Computed properties of B5N2SbPAs (Cm)

B5N2SbPAs was modelled from B5N2P2As (Cm; itself made from BN by substitution) by replacing 50% of the P by Sb in an ordered pattern.

How was it computed?
The DFT code relaxed the cell in r2SCAN, with the DFT code's soft PAW datasets, plane waves to 500 eV, Gaussian smearing of 0.1 eV. A copy was also relaxed with the machine-learned potential SevenNet-l3i5.

Computing times, on virtual CPUs of a shared AMD EPYC server
Method | k-points | One run
r2SCAN | 11×8×11 | 3.4 min on 1 CPU
r2SCAN+SOC | 11×8×11 | 2.1 min on 4 CPUs
HSE06 | 10×8×10 | 98 s on 8 CPUs
HISS | 10×8×10 | 1.7 min on 8 CPUs
SevenNet-l3i5 | n/a | under 1 s on 1 CPU
One run is the wall time to compute the 10-atom cell from scratch, at fixed geometry with those k-points, plus any analysis of its bands, orbitals and charges, which differs between methods.

A machine-learned potential finds that this structure, once disturbed, distorts and gains at least 152 meV per atom. The formation energy's elemental references include orthorhombic P. The density of states is a broadened average over interpolated bands, and can be 20% or more from the value at the Fermi level itself.

Where are the atoms?
data_B5N2SbPAs
_symmetry_space_group_name_H-M 'Cm'
_symmetry_Int_Tables_number 8
_cell_length_a 16.082
_cell_length_b 3.123
_cell_length_c 4.388
_cell_angle_alpha 90
_cell_angle_beta 105.57
_cell_angle_gamma 90
loop_
_atom_site_label
_atom_site_fract_x
_atom_site_fract_y
_atom_site_fract_z
B1 0.0244 0 0.1042
B2 0.3699 0 0.4027
B3 0.7943 0 0.7354
B4 0.2002 0 0.2308
B5 0.6122 0 0.5519
N1 0.2871 0 0.5226
N2 0.1144 0 0.3572
Sb1 0.5009 0 0.7513
P1 0.7021 0 0.949
As1 0.8945 0 0.1448

What does the calculation predict?
Formation energy (eV/atom): r2SCAN gives 0.063, SevenNet-l3i5 gives 0.105
Volume per atom (Å³): r2SCAN gives 10.61, SevenNet-l3i5 gives 10.51
Density of states within 0.4 eV of E_F (states/eV per atom): r2SCAN gives 0.05

It has no band gap in r2SCAN. It has none in HSE06 or HISS either. The tight-binding model GFN1-xTB disagrees on the band gap, giving 0.61 eV.

What is known of its stability?
At 0 K, r2SCAN finds it unstable, with imaginary vibration at the zone centre (down to 190i cm⁻¹), though PBEsol in a DFT program finds no imaginary vibration at the zone centre. In r2SCAN it is unstable against its elements.